Relaxed structures: AlBAs2

Films of AlBAs2 with (11-20) faces were cut to different thicknesses. Each has the bulk's composition, and bare surfaces. Indices refer to the conventional cell of the ordered crystal (R3m). On the cubic axes of the simpler crystal in which B and Al aren't told apart, (11-20) is of the type {110}. The in-plane lattice was held at the bulk's, and all atoms relaxed.

AlBAs2 (R3m), relaxed in r2SCAN+D3(BJ):
{"group": "R3m", "cell": {"a": 3.678, "c": 36.834}, "sites": [["Al", "3a", 0, 0, 0.255], ["Al", "3a", 0, 0, 0.4958], ["As", "3a", 0, 0, 0.0619], ["As", "3a", 0, 0, 0.3216], ["As", "3a", 0, 0, 0.5613], ["As", "3a", 0, 0, 0.8023], ["B", "3a", 0, 0, 0.006], ["B", "3a", 0, 0, 0.7461]]}

The (11-20) surface of AlBAs2 (R3m), 3.7 Å film, relaxed in r2SCAN:
16
Lattice="12.4999 -0.0141 0 -1.0847 6.306 0 0 0 14.8375" pbc="T T F"
As 4.717 2.131 6.067
As 7.101 5.834 6.187
As 1.732 3.549 6.836
As 11.047 4.742 6.843
B 2.972 1.986 7.072
B -0.194 3.297 7.313
Al 6.19 0.771 7.437
Al 5.648 3.924 7.401
Al 8.699 4.438 7.373
B 0.349 0.144 7.524
Al 9.241 1.285 7.465
B 2.43 5.139 7.765
As 2.275 0.396 8.001
As 11.59 1.589 7.994
As 7.644 2.681 8.65
As 4.175 5.284 8.77

The (11-20) surface of AlBAs2 (R3m), 3.7 Å film, relaxed in PBEsol:
16
Lattice="12.516 0.0005 0 -1.0787 6.2713 0 0 0 14.8375" pbc="T T F"
As 4.719 2.125 6.042
As 7.101 5.807 6.17
As 1.744 3.529 6.844
As 11.074 4.734 6.822
B 2.99 1.979 7.071
B -0.184 3.281 7.309
Al 6.193 0.775 7.436
Al 5.654 3.91 7.401
Al 8.714 4.425 7.377
B 0.355 0.145 7.528
Al 9.253 1.29 7.46
B 2.451 5.114 7.766
As 2.283 0.394 7.993
As 11.613 1.598 8.016
As 7.641 2.671 8.667
As 4.179 5.261 8.795

The (11-20) surface of AlBAs2 (R3m), 3.7 Å film, relaxed in r2SCAN+D3(BJ):
16
Lattice="12.4602 -0.0112 0 -1.0798 6.2776 0 0 0 14.8375" pbc="T T F"
As 4.706 2.111 6.057
As 7.075 5.816 6.179
As 1.73 3.537 6.817
As 11.012 4.73 6.822
B 2.965 1.975 7.067
B -0.192 3.285 7.307
Al 6.171 0.758 7.438
Al 5.631 3.896 7.4
Al 8.67 4.426 7.373
B 0.348 0.146 7.531
Al 9.21 1.287 7.464
B 2.425 5.113 7.77
As 2.27 0.398 8.02
As 11.552 1.592 8.016
As 7.615 2.678 8.659
As 4.166 5.249 8.781

The (11-20) surface of AlBAs2 (R3m), 5.5 Å film, relaxed in r2SCAN:
24
Lattice="12.4999 -0.0141 0 -1.0847 6.306 0 0 0 16.6746" pbc="T T F"
As 8.576 0.475 6.019
As 4.628 1.87 6.095
As 11.218 4.978 6.498
Al 6.281 0.244 6.667
Al 8.78 4.892 6.741
As 1.657 3.394 7.071
B -0.423 3.391 7.439
B 3.111 1.892 7.478
As 2.161 0.208 8.337
Al 9.027 1.316 8.337
As 11.467 1.619 8.337
Al 5.263 2.751 8.337
As 7.752 3.391 8.337
B 2.307 4.928 8.337
As 4.326 5.006 8.337
B -0.995 6.135 8.337
B 3.111 1.892 9.197
B -0.423 3.391 9.236
As 1.657 3.394 9.604
Al 8.78 4.892 9.934
Al 6.281 0.244 10.008
As 11.218 4.978 10.177
As 4.628 1.87 10.579
As 8.576 0.475 10.655

The (11-20) surface of AlBAs2 (R3m), 5.5 Å film, relaxed in PBEsol:
24
Lattice="12.516 0.0005 0 -1.0787 6.2713 0 0 0 16.6746" pbc="T T F"
As 8.596 0.511 6.006
As 4.612 1.856 6.087
As 11.255 4.972 6.501
Al 6.307 0.27 6.704
Al 8.811 4.899 6.773
As 1.663 3.378 7.066
B -0.413 3.369 7.443
B 3.107 1.877 7.474
As 2.157 0.206 8.337
Al 9.038 1.305 8.337
As 11.488 1.611 8.337
Al 5.256 2.706 8.337
As 7.741 3.379 8.337
B 2.312 4.899 8.337
As 4.327 4.964 8.337
B -0.983 6.088 8.337
B 3.107 1.877 9.2
B -0.413 3.369 9.231
As 1.663 3.378 9.608
Al 8.811 4.899 9.901
Al 6.307 0.27 9.97
As 11.255 4.972 10.173
As 4.612 1.856 10.587
As 8.596 0.511 10.668

The (11-20) surface of AlBAs2 (R3m), 5.5 Å film, relaxed in r2SCAN+D3(BJ):
24
Lattice="12.4602 -0.0112 0 -1.0798 6.2776 0 0 0 16.6746" pbc="T T F"
As 8.554 0.482 6.016
As 4.612 1.863 6.091
As 11.185 4.96 6.496
Al 6.264 0.243 6.664
Al 8.753 4.87 6.74
As 1.654 3.382 7.069
B -0.421 3.373 7.437
B 3.102 1.885 7.478
As 2.152 0.209 8.337
Al 8.994 1.308 8.337
As 11.427 1.612 8.337
Al 5.242 2.732 8.337
As 7.721 3.379 8.337
B 2.302 4.909 8.337
As 4.317 4.985 8.337
B -0.991 6.107 8.337
B 3.102 1.885 9.197
B -0.421 3.373 9.238
As 1.654 3.382 9.605
Al 8.753 4.87 9.935
Al 6.264 0.243 10.01
As 11.185 4.96 10.179
As 4.612 1.863 10.584
As 8.554 0.482 10.659

The (11-20) surface of AlBAs2 (R3m), 7.3 Å film, relaxed in r2SCAN:
32
Lattice="12.4999 -0.0141 0 -1.0847 6.306 0 0 0 18.5117" pbc="T T F"
As 8.543 0.419 5.916
As 4.589 1.957 6.021
Al 6.19 0.226 6.629
As 11.278 5.076 6.65
As 1.713 3.491 6.694
Al 8.825 4.946 6.786
B 2.834 1.761 7.055
B -0.241 3.339 7.202
Al 9.135 1.362 8.118
Al 5.439 2.983 8.089
As 7.853 3.385 8.306
As 4.264 5.056 8.33
As 2.266 0.338 8.409
As 11.603 1.835 8.387
B 2.213 4.733 8.378
B -0.89 6.283 8.401
B 2.755 1.58 10.133
B -0.347 3.13 10.111
As 1.724 3.491 10.102
As 11.06 4.988 10.125
As 8.396 0.232 10.205
As 4.807 1.903 10.182
Al 8.592 4.515 10.393
Al 4.897 6.136 10.423
B 0.302 0.186 11.309
B 2.292 4.914 11.457
Al 9.367 1.794 11.726
As 2.255 0.338 11.818
As 11.82 1.923 11.862
Al 5.648 3.379 11.882
As 4.046 5.11 12.491
As 8.001 3.572 12.596

The (11-20) surface of AlBAs2 (R3m), 7.3 Å film, relaxed in PBEsol:
32
Lattice="12.516 0.0005 0 -1.0787 6.2713 0 0 0 18.5117" pbc="T T F"
As 8.566 0.434 5.897
As 4.567 1.961 5.995
Al 6.213 0.267 6.655
As 1.72 3.471 6.729
As 11.313 5.062 6.687
Al 8.846 4.94 6.832
B 2.847 1.753 7.075
B -0.232 3.317 7.243
Al 9.152 1.344 8.117
Al 5.425 2.962 8.071
As 7.845 3.355 8.318
As 4.264 5.044 8.337
As 2.274 0.336 8.42
As 11.627 1.82 8.401
B 2.223 4.721 8.389
B -0.872 6.251 8.429
B 2.762 1.585 10.122
B -0.332 3.115 10.082
As 1.735 3.472 10.092
As 11.087 4.956 10.111
As 8.385 0.219 10.194
As 4.804 1.908 10.174
Al 8.612 4.479 10.394
Al 4.886 6.098 10.441
B 0.308 0.182 11.269
B 2.307 4.889 11.437
Al 9.386 1.804 11.68
As 2.259 0.336 11.783
As 11.853 1.926 11.824
Al 5.674 3.403 11.857
As 4.027 5.097 12.517
As 8.027 3.57 12.615

The (11-20) surface of AlBAs2 (R3m), 7.3 Å film, relaxed in r2SCAN+D3(BJ):
32
Lattice="12.4602 -0.0112 0 -1.0798 6.2776 0 0 0 18.5117" pbc="T T F"
As 8.518 0.422 5.913
As 4.575 1.949 6.017
Al 6.173 0.223 6.632
As 11.243 5.061 6.648
As 1.709 3.478 6.692
Al 8.798 4.924 6.787
B 2.826 1.752 7.055
B -0.24 3.325 7.201
Al 9.106 1.356 8.118
Al 5.422 2.966 8.086
As 7.828 3.372 8.311
As 4.253 5.034 8.334
As 2.259 0.337 8.412
As 11.564 1.83 8.391
B 2.206 4.712 8.38
B -0.887 6.256 8.403
B 2.746 1.573 10.132
B -0.347 3.117 10.109
As 1.719 3.476 10.099
As 11.025 4.969 10.121
As 8.368 0.233 10.201
As 4.793 1.895 10.178
Al 8.567 4.494 10.394
Al 4.882 6.105 10.425
B 0.299 0.186 11.311
B 2.286 4.891 11.457
Al 9.337 1.786 11.725
As 2.249 0.339 11.82
As 11.783 1.922 11.863
Al 5.633 3.362 11.88
As 4.035 5.088 12.494
As 7.978 3.561 12.598

The (11-20) surface of AlBAs2 (R3m), 9.2 Å film, relaxed in r2SCAN:
40
Lattice="12.4999 -0.0141 0 -1.0847 6.306 0 0 0 20.3487" pbc="T T F"
As 8.554 0.468 5.888
As 4.559 1.961 6.003
Al 6.184 0.237 6.558
As 1.714 3.495 6.695
Al 8.844 4.989 6.71
As 11.301 5.108 6.673
B 2.836 1.761 7.082
B -0.221 3.37 7.245
Al 9.181 1.411 8.097
Al 5.415 2.983 8.085
As 7.841 3.396 8.163
As 4.237 5.047 8.222
As 11.622 1.864 8.448
B 2.181 4.712 8.425
As 2.26 0.336 8.459
B -0.886 6.28 8.458
As 8.512 0.312 10.174
B 2.76 1.544 10.174
As 4.812 1.907 10.174
B -0.359 3.158 10.174
As 1.736 3.528 10.174
Al 8.632 4.548 10.174
As 11.115 5.096 10.174
Al 5.04 6.196 10.174
As 2.26 0.336 11.889
As 11.622 1.864 11.9
B 2.181 4.712 11.924
B -0.886 6.28 11.891
As 4.237 5.047 12.127
As 7.841 3.396 12.186
Al 9.181 1.411 12.251
Al 5.415 2.983 12.264
B -0.221 3.37 13.104
B 2.836 1.761 13.267
Al 8.844 4.989 13.638
As 1.714 3.495 13.654
As 11.301 5.108 13.675
Al 6.184 0.237 13.791
As 4.559 1.961 14.346
As 8.554 0.468 14.46

The (11-20) surface of AlBAs2 (R3m), 9.2 Å film, relaxed in PBEsol:
40
Lattice="12.516 0.0005 0 -1.0787 6.2713 0 0 0 20.3487" pbc="T T F"
As 8.576 0.488 5.874
As 4.535 1.97 5.981
Al 6.204 0.282 6.584
As 1.726 3.479 6.723
As 11.331 5.09 6.709
Al 8.86 4.982 6.755
B 2.85 1.755 7.106
B -0.204 3.353 7.289
Al 9.207 1.4 8.094
Al 5.394 2.961 8.08
As 7.828 3.365 8.166
As 4.231 5.035 8.221
B 2.186 4.696 8.442
As 2.264 0.333 8.472
As 11.651 1.854 8.468
B -0.871 6.246 8.475
As 8.536 0.311 10.174
B 2.755 1.542 10.174
As 4.797 1.899 10.174
B -0.343 3.143 10.174
As 1.748 3.509 10.174
Al 8.661 4.507 10.174
As 11.155 5.077 10.174
Al 5.065 6.166 10.174
As 2.264 0.333 11.877
As 11.651 1.854 11.881
B 2.186 4.696 11.907
B -0.871 6.246 11.874
As 4.231 5.035 12.128
As 7.828 3.365 12.183
Al 9.207 1.4 12.255
Al 5.394 2.961 12.269
B -0.204 3.353 13.059
B 2.85 1.755 13.242
As 1.726 3.479 13.626
Al 8.86 4.982 13.593
As 11.331 5.09 13.64
Al 6.204 0.282 13.765
As 4.535 1.97 14.368
As 8.576 0.488 14.475

The (11-20) surface of AlBAs2 (R3m), 9.2 Å film, relaxed in r2SCAN+D3(BJ):
40
Lattice="12.4602 -0.0112 0 -1.0798 6.2776 0 0 0 20.3487" pbc="T T F"
As 8.53 0.472 5.891
As 4.545 1.953 6.004
Al 6.166 0.235 6.563
As 1.71 3.483 6.698
Al 8.817 4.967 6.715
As 11.266 5.094 6.677
B 2.828 1.752 7.086
B -0.22 3.356 7.248
Al 9.154 1.404 8.101
Al 5.398 2.967 8.088
As 7.814 3.382 8.169
As 4.225 5.025 8.228
B 2.174 4.693 8.431
As 2.252 0.335 8.465
As 11.584 1.859 8.454
B -0.883 6.253 8.463
As 8.488 0.313 10.174
B 2.75 1.539 10.174
As 4.797 1.9 10.174
B -0.359 3.144 10.174
As 1.731 3.512 10.174
Al 8.607 4.526 10.174
As 11.079 5.075 10.174
Al 5.03 6.168 10.174
As 2.252 0.335 11.883
As 11.584 1.859 11.895
B 2.174 4.693 11.918
B -0.883 6.253 11.886
As 4.225 5.025 12.121
Al 9.154 1.404 12.248
As 7.814 3.382 12.18
Al 5.398 2.967 12.261
B -0.22 3.356 13.101
B 2.828 1.752 13.263
Al 8.817 4.967 13.634
As 1.71 3.483 13.65
As 11.266 5.094 13.672
Al 6.166 0.235 13.786
As 4.545 1.953 14.345
As 8.53 0.472 14.458
